Hf2TaNbC4 (I4/mmm)

Hf2TaNbC4 was built from Hf2TaNbC4 (P4/mmm; itself made from TaC by substitution) by rearranging the Nb and Hf atoms into a pattern of space group I4/mmm.

The geometry is from PBE (VASP, 520 eV cutoff) under symmetry constraints. Values from the machine-learned potential PET-OMAD-S follow a separate relaxation.

Computing times, on virtual CPUs of a shared server
Method | k-points | One run
PBE (VASP) | 6×6×6 | 2.5 min on 4 CPUs
MS2 (VASP) | 6×6×6 | 6.2 min on 6 CPUs
PET-OMAD-S | n/a | under 1 s on 1 CPU
One run is the wall time to compute the 16-atom cell from scratch, at fixed geometry with those k-points, plus any analysis of its bands, orbitals and charges, which differs between methods.

The density of states is a broadened average over interpolated bands, and can be 20% or more from the value at the Fermi level itself. The formation energy's elemental references include diamond-cubic C. The k-mesh alone can make changes of about 3% in the density of states, so its trend here is hardly resolved.

The crystal is tetragonal (I4/mmm). Its primitive cell in extended XYZ format, in Å:
16
Lattice="-3.2213 3.2213 0 -3.2213 -3.2213 0 3.2213 0 9.1233" pbc="T T T"
C 0 0 4.562
C -3.221 0 4.562
C -1.611 -1.611 6.795
C -1.611 1.611 6.795
C 0 0 0.019
C 0 0 9.104
C -1.611 -1.611 2.328
C -1.611 1.611 2.328
Hf -1.611 -1.611 0
Hf -1.611 1.611 0
Hf -3.221 0 2.272
Hf -3.221 0 6.851
Nb 0 0 2.284
Nb 0 0 6.839
Ta -1.611 -1.611 4.562
Ta -1.611 1.611 4.562

Property | PBE | PET-OMAD-S
Formation energy (eV/atom) | −0.837 | −0.867
Volume per atom (Å³) | 11.83 | 11.54
Bulk modulus (GPa) | n/a | 260
Density of states within 0.4 eV of E_F (states/eV per atom) | 0.28 | n/a

It has no band gap in PBE, and the states at the Fermi level are mainly Nb d, Hf d and Ta d.

At 0 K, PET-OMAD-S finds no imaginary vibration in a supercell of 64 atoms. In PBE another ordering, of space group P4/mmm, lies 5 meV/atom lower.